Computed properties of HfTiAlN (P-3m1)

HfTiAlN was built from ZrTiAlN (P-3m1; itself made from Ti2AlN by substitution) by replacing Zr by Hf.

Structure relaxed by PBEsol in our DFT code. Relaxed separately: the machine-learned potential PET-OMat-S and LDA (VASP).

Computing times, on virtual CPUs of a shared Intel Xeon (Granite Rapids) server
Method | k-points | One run
PBEsol (our DFT code) | 15×15×3 | 74 s on 1 CPU
LDA (VASP) | 15×15×3 | not given
r2SCAN (our DFT code) | 15×15×3 | 45 s on 1 CPU
PET-OMat-S | n/a | under 1 s on 1 CPU
One run is the wall time to compute the 8-atom cell from scratch, at fixed geometry with those k-points, plus any analysis of its bands, orbitals and charges, which differs between methods.

The resistivity is only the part that phonons cause in a perfect, ordered crystal, by the Boltzmann equation with harmonic phonons and no thermal expansion. In tests, half of 39 compounds measured 1.2 to 2 times PBEsol's, in part from their defects. A third measured more, carbides often several times as much, and a few somewhat less. Spin-orbit coupling is left out, and can matter with Hf: in tests with Ta, W, Re, Ir and Pt, leaving it out put the resistivity 4 to 36% low. The mean over directions is the inverse of the mean conductivity, and is near a polycrystal's value. A review of the runs doubts the resistivity from phonons at 300 K (mean over directions) from PBEsol (our DFT code), as the k-mesh, or the interpolation on it, may be too coarse.

The crystal is trigonal (P-3m1). Its primitive cell in POSCAR format:
HfTiAlN
1.0
3.0772 0 0
-1.5386 2.6649 0
0 0 13.8552
N Al Ti Hf
2 2 2 2
Direct
0 0 0
0 0 0.5
0.3333 0.6667 0.7382
0.6667 0.3333 0.2618
0.6667 0.3333 0.5795
0.3333 0.6667 0.4205
0.3333 0.6667 0.0938
0.6667 0.3333 0.9062

Property | Method and value
Formation energy (eV/atom) | PBEsol gives −1.200, PET-OMat-S gives −1.130, LDA gives −1.352
Volume per atom (Å³) | PBEsol gives 14.20, PET-OMat-S gives 14.62, LDA gives 13.90
Resistivity from phonons at 300 K (mean over directions), in μΩ cm | PBEsol gives 22.2
Bulk modulus (GPa) | PBEsol gives 162, PET-OMat-S gives 144

It has no band gap in PBEsol, and the states at the Fermi level are mainly Ti d and Hf d.

At 0 K, PBEsol finds no imaginary vibration in a supercell of 144 atoms.